Relaxed structures: WO3

In WO3, every O atom was replaced by S or Se. Each began in the structure of WO3, and the atoms and the lattice relaxed within its symmetry.

WSe3 (P21/c), relaxed in PBEsol:
{"group": "P2_1/c", "cell": {"a": 8.683, "b": 8.941, "c": 12.428, "beta": 133.19}, "sites": [["Se", "4e", 0.0141, 0.7458, 0.1721], ["Se", "4e", 0.1621, 0.0913, 0.1599], ["Se", "4e", 0.1689, 0.1018, 0.6665], ["Se", "4e", 0.3523, 0.5513, 0.4957], ["Se", "4e", 0.3568, 0.5563, 0.9974], ["Se", "4e", 0.3866, 0.7465, 0.2508], ["W", "4e", 0.0005, 0.0046, 0.7505], ["W", "4e", 0.4987, 0.0043, 0.7488]]}
